Relaxed structures: LaCoSi

Films of LaCoSi with (100) faces were cut to different thicknesses. Each has the bulk's composition, and bare surfaces. Indices refer to the conventional cell of the ordered crystal (P4/nmm). The in-plane lattice was held at the bulk's, and all atoms relaxed.

LaCoSi (P4/nmm), spin-polarized, relaxed in PBE (Quantum ESPRESSO):
{"group": "P4/nmm", "origin": 2, "cell": {"a": 4.045, "c": 7.363}, "sites": [["Co", "2a", 0.25, 0.75, 0], ["La", "2c", 0.25, 0.25, 0.3088], ["Si", "2c", 0.25, 0.25, 0.8424]]}

The (100) surface of LaCoSi (P4/nmm), 4.1 Å film, spin-polarized, relaxed in PBE (Quantum ESPRESSO):
6
Lattice="4.0448 0 0 0 7.3655 0 0 0 15.0273" pbc="T T F"
Si 2.022 1.233 6.44
La 2.022 5.335 6.514
Co 0 0.319 6.797
Co 2.022 7.047 8.231
La 0 2.03 8.514
Si 0 6.132 8.587

The (100) surface of LaCoSi (P4/nmm), 6.1 Å film, spin-polarized, relaxed in PBE (Quantum ESPRESSO):
9
Lattice="4.0448 0 0 0 7.3655 0 0 0 17.0546" pbc="T T F"
La 2.022 5.44 6.244
Si 2.022 1.058 6.518
Co 0 7.357 6.756
La 0 2.286 8.527
Si 0 5.933 8.527
Co 2.022 7.152 8.527
Co 0 7.357 10.299
Si 2.022 1.058 10.537
La 2.022 5.44 10.81

The (100) surface of LaCoSi (P4/nmm), 8.1 Å film, spin-polarized, relaxed in PBE (Quantum ESPRESSO):
12
Lattice="4.0448 0 0 0 7.3655 0 0 0 19.0819" pbc="T T F"
La 2.022 5.485 6.346
Si 2.022 1.074 6.482
Co 0 0.022 6.797
La 0 2.358 8.367
Si 0 6.068 8.649
Co 2.022 7.282 8.58
Si 2.022 1.298 10.433
Co 0 0.083 10.502
La 2.022 5.008 10.715
Co 2.022 7.344 12.284
Si 0 6.291 12.6
La 0 1.88 12.736

The (100) surface of LaCoSi (P4/nmm), 10.1 Å film, spin-polarized, relaxed in PBE (Quantum ESPRESSO):
15
Lattice="4.0448 0 0 0 7.3655 0 0 0 21.1092" pbc="T T F"
La 2.022 5.475 6.33
Si 2.022 1.079 6.49
Co 0 0.04 6.783
La 0 2.265 8.463
Si 0 6.075 8.605
Co 2.022 7.265 8.607
Si 2.022 1.167 10.555
La 2.022 4.931 10.555
Co 0 7.315 10.555
Si 0 6.075 12.505
Co 2.022 7.265 12.502
La 0 2.265 12.646
Co 0 0.04 14.326
Si 2.022 1.079 14.62
La 2.022 5.475 14.78
